Relaxed structures: SiC

Films of SiC with (010) faces were cut to different thicknesses. Each has the bulk's composition, and bare surfaces. Indices refer to the conventional cell of the ordered crystal (Cm). The in-plane lattice was held at the bulk's, and all atoms relaxed.

The (010) surface of SiC (Cm), 7.0 Å film, relaxed in PBE (VASP):
30
Lattice="9.9974 -0.0021 0 -0.0056 4.5417 0 0 0 18.6232" pbc="T T F"
Si 5.417 2.191 6.329
Si 8.345 2.646 6.487
C 0.177 3.097 6.481
Si 3.123 3.105 6.642
C 1.359 2.402 6.84
C 6.686 3.451 6.845
Si 3.35 0.562 7.748
Si 8.104 0.855 7.834
C 5.296 0.95 7.836
Si 0.212 4.41 7.798
C 1.473 1.334 7.923
C 6.435 4.463 7.955
C 1.367 2.186 9.312
Si 5.248 2.155 9.312
Si 8.363 2.721 9.312
Si 3.117 3.159 9.312
C 0.264 3.263 9.312
C 6.559 3.633 9.312
C 1.473 1.334 10.7
C 6.435 4.463 10.669
Si 8.104 0.855 10.789
C 5.296 0.95 10.787
Si 0.212 4.41 10.825
Si 3.35 0.562 10.875
C 1.359 2.402 11.784
C 6.686 3.451 11.778
Si 3.123 3.105 11.981
Si 8.345 2.646 12.136
C 0.177 3.097 12.142
Si 5.417 2.191 12.294
